H8AsPF2 (Cm)

H8AsPF2 was modelled from H4NF (P63mc) by replacing N by P, then replacing 50% of the P by As in an ordered pattern.

PBE+D3(BJ): plane-wave DFT (our DFT code), gave the structure
HSE06@PBE: hybrid DFT (GPAW), at the PBE+D3(BJ) geometry
SevenNet-l3i5+D3(BJ): machine-learned potential, relaxed for itself

Computing times, on virtual CPUs of a shared Intel Xeon (Granite Rapids) server
Method | k-points | One run
PBE+D3(BJ) (our DFT code) | 4×4×4 | 2.5 min on 1 CPU
r2SCAN+D3(BJ)-ATM (our DFT code) | 4×4×4 | 2 min on 1 CPU
HSE06@PBE (GPAW) | 2×2×2 | not given
SevenNet-l3i5+D3(BJ) | n/a | under 1 s on 1 CPU
One run is the wall time to compute the 24-atom cell from scratch, at fixed geometry with those k-points, plus any analysis of its bands, orbitals and charges, which differs between methods.

The formation energy's elemental references include orthorhombic P.

Monoclinic, Cm (No. 8), with a = 21.747 Å, b = 5.846 Å, c = 10.318 Å, β = 118.3°
H 2a (0.0258, 0, 0.5705), 2a (0.5321, 0, 0.0750), 4b (0.0267, 0.192, 0.7603), 4b (0.0316, 0.318, 0.2534), 2a (0.9337, 0, 0.2644), 2a (0.4246, 0, 0.7643), 2a (0.1813, 0, 0.8422), 2a (0.6772, 0, 0.3460), 4b (0.2783, 0.308, 0.0555), 4b (0.2805, 0.182, 0.5478), 2a (0.7799, 0, 0.2460), 2a (0.2773, 0, 0.7232)
As 2a (0.8201, 0, 0.1591), 2a (0.0676, 0, 0.7374)
P 2a (0.3167, 0, 0.6458), 2a (0.5691, 0, 0.2315)
F 2a (0.9842, 0, 0.3107), 2a (0.4756, 0, 0.8208), 2a (0.2318, 0, 0.8875), 2a (0.7282, 0, 0.4012)

Band gap (eV): PBE+D3(BJ) gives 5.02, HSE06@PBE gives 6.06
Formation energy (eV/atom): PBE+D3(BJ) gives −0.456, SevenNet-l3i5+D3(BJ) gives −0.373
Volume per atom (Å³): PBE+D3(BJ) gives 24.06, SevenNet-l3i5+D3(BJ) gives 20.54
Harmonic-mean electron mass (m_e): PBE+D3(BJ) gives 0.610

In PBE+D3(BJ) the gap is direct in this ordered cell.